Relaxed structures: Zn5S3Se2

The amount of Ga in Zn5S3Se2 was varied, by putting it in place of one Zn atom (site 3 of 5) in cells of 30, 20 and 10 atoms. In each cell the atoms and the lattice relaxed.

Zn5S3Se2 (Cm), relaxed in PBE (VASP):
{"group": "Cm", "cell": {"a": 13.036, "b": 3.933, "c": 9.637, "beta": 119.52}, "sites": [["S", "2a", 0.1049, 0.5, 0.6588], ["S", "2a", 0.196, 0, 0.0421], ["S", "2a", 0.4008, 0, 0.8503], ["Se", "2a", 0.3014, 0.5, 0.4512], ["Se", "2a", 0.497, 0.5, 0.2472], ["Zn", "2a", 0.099, 0.5, 0.4107], ["Zn", "2a", 0.2032, 0, 0.8008], ["Zn", "2a", 0.2901, 0.5, 0.1872], ["Zn", "2a", 0.4083, 0, 0.6101], ["Zn", "2a", 0.4993, 0.5, 0.9916]]}

Ga substituting for Zn (site 3 of 5) in Zn5S3Se2 (Cm), 6.67% Ga, spin-polarized, relaxed in PBE (VASP):
30
Lattice="-3.2305 -5.9391 -5.7093 -3.2305 5.9391 -5.7093 9.6773 0 0.0088" pbc="T T T"
Se -4.067 0.016 -11.378
Se -0.795 0.012 -9.127
Zn -3.272 -0.01 -9.036
S -4.088 -1.973 -7.972
Zn 3.21 -2.011 -8.029
Ga 3.187 1.98 -8.015
S -4.005 1.98 -7.938
Zn 0.086 -3.959 -6.85
S 2.443 -3.959 -6.912
S 2.444 -0.096 -6.846
Zn 0.081 -0.017 -6.811
Zn 0.081 3.976 -6.811
S 2.444 4.056 -6.846
Se -0.837 -1.996 -5.668
Zn 6.358 -1.961 -5.726
Se -0.796 1.98 -5.658
Zn 6.399 1.98 -5.673
Zn 3.234 -3.959 -4.68
S 5.597 -3.959 -4.676
Zn 3.279 -0.019 -4.623
S 5.647 0.002 -4.572
Zn 3.279 3.979 -4.623
S 5.647 3.957 -4.572
Se 2.436 -1.991 -3.418
Se 2.428 1.98 -3.447
Zn -0.041 -1.97 -3.327
Zn -0.049 1.98 -3.306
S -0.857 -0.007 -2.262
Zn 6.44 0.031 -2.319
Zn 9.589 -0.018 -0.017

Ga substituting for Zn (site 3 of 5) in Zn5S3Se2 (Cm), 10% Ga, relaxed in PBE (VASP):
20
Lattice="-3.2323 1.9865 -5.7245 0.0037 7.95 -0.0007 6.4487 -1.984 -5.714" pbc="T T T"
S 2.388 1.984 -10.409
S 2.417 5.972 -10.315
Zn 3.224 5.968 -8.061
Ga 3.168 1.986 -8.019
S 2.427 -0.096 -6.873
Zn 0.08 3.993 -6.85
S 2.447 4.076 -6.864
Zn 0.07 7.931 -6.82
Se -0.812 1.995 -5.686
Zn 6.374 2.007 -5.719
Zn 6.381 5.95 -5.748
Se -0.836 5.954 -5.67
Zn 3.26 -0.024 -4.655
Zn 3.276 4.003 -4.632
Se 2.449 1.985 -3.455
Se 2.437 5.97 -3.407
Zn -0.034 1.978 -3.333
Zn -0.038 5.97 -3.335
S -0.791 3.979 -2.261
S -0.845 7.947 -2.274

Ga substituting for Zn (site 3 of 5) in Zn5S3Se2 (Cm), 20% Ga, relaxed in PBE (VASP):
10
Lattice="0 -4.0739 0 -3.254 2.037 -5.7492 6.415 2.037 -5.6954" pbc="T T T"
S 2.35 2.037 -10.429
Ga 3.117 2.037 -8.01
Zn 0.02 0 -6.823
S 2.396 0 -6.84
Se -0.847 -2.037 -5.692
Zn 6.338 2.037 -5.739
Zn 3.236 0 -4.608
Se 2.447 -2.037 -3.414
Zn -0.039 -2.037 -3.347
S -0.796 0 -2.307
